Computed properties of ZrSnGeSiO8 (P1)

This crystal was derived from Sn2GeSiO8 (C2; itself made from SiO2 by substitution) by replacing 50% of the Sn by Zr in an ordered pattern.

The geometry is from PBEsol (VASP, 520 eV cutoff). Single-point runs followed with the hybrid HSE06@PBE (GPAW). Values from the machine-learned potential MACE-MPA-0 follow a separate relaxation.

Computing times, on virtual CPUs of a shared Intel Xeon server
Method | k-points | One run
PBEsol (VASP) | 5×5×4 | not given
r2SCAN (VASP) | 5×5×4 | not given
HSE06@PBE (GPAW) | 3×3×2 | 3 min on 4 CPUs
MACE-MPA-0 | n/a | under 1 s on 1 CPU
One run is the wall time to compute the 12-atom cell from scratch, at fixed geometry with those k-points, plus any analysis of its bands, orbitals and charges, which differs between methods.

An atom moved by 1.4 Å as the cell relaxed, so its bonds may not be those that it was built with.

Property | Method and value
Band gap (eV) | PBEsol gives 3.24, HSE06@PBE gives 5.02
Formation energy (eV/atom) | PBEsol gives −2.279, MACE-MPA-0 gives −2.351
Volume per atom (Å³) | PBEsol gives 20.32, MACE-MPA-0 gives 20.57
Bulk modulus (GPa) | MACE-MPA-0 gives 13
Harmonic-mean electron mass (m_e) | PBEsol gives 0.887

In PBEsol the gap is direct; the valence edge is mainly O p; the conduction edge is mainly O p, Sn s and O s. The force field rigid-ion Morse has no result, as it relaxes the crystal to another structure.

At 0 K, MACE-MPA-0 finds no imaginary vibration in a supercell of 48 atoms.

The crystal is triclinic (P1). Its primitive cell in extended XYZ format, in Å:
12
Lattice="3.9704 -3.9509 -0.0038 3.9664 3.9469 0.0331 -0.0223 0.0396 7.7814" pbc="T T T"
O 4.436 -2.59 5.485
O 2.925 2.887 0.571
O 3.694 -2.738 2.67
O 2.908 0.454 7.286
O 4.615 2.3 6.383
O 2.709 -0.631 4.272
O 4.886 1.223 1.066
O 5.462 -0.763 3.499
Si 3.816 1.751 7.703
Ge 4.087 -1.695 4.013
Zr 6.224 0.133 1.946
Sn 1.715 -0.099 5.859